Computed properties of Zn3CSe (Pmmm)

This crystal was derived from Cd3CTe (Cmme; itself made from Cd3As2 by substitution) by replacing Te by Se, then replacing Cd by Zn.

How was it computed?
The geometry is from PBE (VASP, 520 eV cutoff) under symmetry constraints. Values from the machine-learned potential PET-OMat-S and LDA (GPAW) follow a separate relaxation.

Computing times, on virtual CPUs of a shared server
Method | k-points | One run
PBE (VASP) | 9×8×5 | not given
LDA (GPAW) | 9×8×5 | 3.7 min on 2 CPUs
r2SCAN (GPAW) | 9×8×5 | 5.4 min on 4 CPUs
PET-OMat-S | n/a | under 1 s on 1 CPU
One run is the wall time to compute the 5-atom cell from scratch, at fixed geometry with those k-points, plus any analysis of its bands, orbitals and charges, which differs between methods.

A machine-learned potential finds that this structure, once disturbed, distorts and gains at least 104 meV per atom. The density of states is a broadened average over interpolated bands, and can be 20% or more from the value at the Fermi level itself. The formation energy's elemental references include diamond-cubic C.

Where are the atoms?
The crystal is orthorhombic, Pmmm (No. 47), with a = 3.537 Å, b = 3.867 Å, c = 6.045 Å. Its sites are C 1a (0, 0, 0); Zn 1e (0, 1/2, 0), 2s (1/2, 0, 0.223); Se 1h (1/2, 1/2, 1/2).

What does the calculation predict?
Formation energy (eV/atom): PBE gives 0.246, PET-OMat-S gives 0.238
Volume per atom (Å³): PBE gives 16.54, PET-OMat-S gives 16.56, LDA gives 15.04
Bulk modulus (GPa): PET-OMat-S gives 77
Density of states at E_F (states/eV per atom): PBE gives 0.15, LDA gives 0.15
Shear modulus (GPa): PET-OMat-S gives 37
Highest phonon at Γ (cm⁻¹): PBE gives 781, PET-OMat-S gives 773

It has no band gap in PBE, and the states at the Fermi level are mainly Se p. Local-orbital LDA in the program SIESTA disagrees on the bulk modulus, giving 113 GPa.

What is known of its stability?
At 0 K, PBE finds it unstable, with imaginary vibration at the zone centre (down to 42i cm⁻¹). In PBE it is unstable against its elements.